Tetragonal WRuCN from first principles

WRuCN was derived from WMoCN (I-4m2; itself made from TiNbN2 by substitution) by replacing Mo by Ru.

Method
We optimised the atoms and lattice with plane-wave PBEsol in VASP, keeping the symmetry. For comparison we relaxed it with the machine-learned potential SevenNet-l3i5.

Computing times, on virtual CPUs of a shared server
Method | k-points | One run
PBEsol (VASP) | 12×12×12 | 2.1 min on 4 CPUs
r2SCAN (VASP) | 12×12×12 | 5.7 min on 4 CPUs
SevenNet-l3i5 | n/a | under 1 s on 1 CPU
One run is the wall time to compute the 8-atom cell from scratch, at fixed geometry with those k-points, plus any analysis of its bands, orbitals and charges, which differs between methods.

A machine-learned potential finds that this structure, once disturbed, distorts and gains at least 170 meV per atom. The density of states is a broadened average over interpolated bands, and can be 20% or more from the value at the Fermi level itself. The formation energy's elemental references include diamond-cubic C.

Structure
The crystal is tetragonal (I-4m2). Its primitive cell in fractional coordinates:
a, b, c = 5.294, 5.294, 5.294 Å; α, β, γ = 132.31°, 132.31°, 69.74°
C 0.9972 0.4972 0.5
C 0.5028 0.0028 0.5
N 0.7538 0.7538 0
N 0.2462 0.2462 0
Ru 0 0 0
Ru 0.75 0.25 0.5
W 0.25 0.75 0.5
W 0.5 0.5 0

Properties
Formation energy (eV/atom): PBEsol gives 0.432, SevenNet-l3i5 gives 0.530
Volume per atom (Å³): PBEsol gives 9.95, SevenNet-l3i5 gives 10.53
Density of states at E_F (states/eV per atom): PBEsol gives 0.81

It has no band gap in PBEsol, and the states at the Fermi level are mainly Ru d and W d.

Stability
At 0 K, SevenNet-l3i5 finds it unstable, with imaginary vibration at the zone centre (down to 301i cm⁻¹). In PBEsol it is unstable against its elements.